Computed properties of ZrWAg2S4 (P3m1)

The starting structure is that of NbCuSe2 (P6_3mc), with Nb replaced by equal parts of Zr and W and Se replaced by S and Cu replaced by Ag in one ordered arrangement.

VASP relaxed the cell in PBE+D3(BJ), with PBE PAW potentials (S, Zr_sv, Ag, W_sv), a 450 eV cutoff, Gaussian smearing of 0.02 eV. A copy was also relaxed with the machine-learned potential PET-OMat-S+D3(BJ).

Computing times, on virtual CPUs of a shared server
Method | k-points | One run
PBE+D3(BJ) (VASP) | 9×9×2 | 96 s on 1 CPU
r2SCAN+rVV10 (VASP) | 9×9×2 | 4.5 min on 2 CPUs
HSE06 (VASP) | 5×5×1 | 6.1 min on 2 CPUs
PET-OMat-S+D3(BJ) | n/a | under 1 s on 1 CPU
One run is the wall time to compute the 8-atom cell from scratch, at fixed geometry with those k-points, plus any analysis of its bands, orbitals and charges, which differs between methods.

A machine-learned potential finds that this structure, once disturbed, distorts and gains at least 26 meV per atom. The formation energy's elemental references include the S8 molecule.

The crystal is trigonal (P3m1). Its primitive cell in extended XYZ format, in Å:
8
Lattice="3.2945 0 0 -1.6472 2.8531 0 0 0 15.46" pbc="T T T"
S 0 0 5.181
S 1.647 0.951 9.913
S 1.647 0.951 13.266
S 0 0 2.099
Zr 0 0 11.557
Ag 0 0 15.107
Ag 1.647 0.951 7.477
W 1.647 0.951 3.609

Zr has 6 S at 2.51 to 2.56 Å; W has 6 S at 2.43 to 2.47 Å.

At 0 K, PBE+D3(BJ) finds it unstable, with imaginary vibration at the zone centre (down to 30i cm⁻¹).

Property | Method and value
Formation energy (eV/atom) | PBE+D3(BJ) gives −0.710, PET-OMat-S+D3(BJ) gives −0.709
Volume per atom (Å³) | PBE+D3(BJ) gives 18.16, PET-OMat-S+D3(BJ) gives 18.49
Highest TO phonon at Γ (cm⁻¹) | PBE+D3(BJ) gives 425, PET-OMat-S+D3(BJ) gives 412

It has no band gap in PBE+D3(BJ). Local-orbital vdW-DF in the program SIESTA disagrees on the volume per atom, giving 20.48 Å³.